Nb2PSbS2 (Cm)

This crystal was built from Ta2PSbS2 (Cm; itself made from TaS by substitution) by replacing Ta by Nb.

Method
The geometry is from PBE (VASP, 450 eV cutoff) under symmetry constraints. Values from the machine-learned potential PET-OMAD-S follow a separate relaxation.

Computing times, on virtual CPUs of a shared server
Method | k-points | One run
PBE (VASP) | 12×12×5 | not given
MS2 (GPAW) | 12×12×5 | 10 min on 8 CPUs
PET-OMAD-S | n/a | under 1 s on 1 CPU
One run is the wall time to compute the 6-atom cell from scratch, at fixed geometry with those k-points, plus any analysis of its bands, orbitals and charges, which differs between methods.

The density of states is a broadened average over interpolated bands, and can be 20% or more from the value at the Fermi level itself. The formation energy's elemental references include orthorhombic P and the S8 molecule. A review of the runs doubts the density of states, as the average over energy may be far from the value at the Fermi level itself, and can even change the other way.

Structure
{"space_group": "Cm (No. 8)", "abc_angstrom": [8.843, 3.318, 8.02], "angles": [90, 97.47, 90], "sites": [["P", "2a", 0.1661, 0, 0.8485], ["S", "2a", 0.4178, 0, 0.5838], ["S", "2a", 0.9183, 0, 0.1222], ["Sb", "2a", 0.1617, 0, 0.3921], ["Nb", "2a", 0.8785, 0, 0.8119], ["Nb", "2a", 0.6242, 0, 0.0748]]}

Stability
At 0 K, PET-OMAD-S finds no imaginary vibration in a supercell of 48 atoms.

Properties
Property | PBE | PET-OMAD-S
Formation energy (eV/atom) | −0.670 | −0.776
Volume per atom (Å³) | 19.44 | 18.64
Bulk modulus (GPa) | n/a | 85
Density of states within 0.4 eV of E_F (states/eV per atom) | 0.41 | n/a

It has no band gap in PBE, and the states at the Fermi level are mainly Nb d.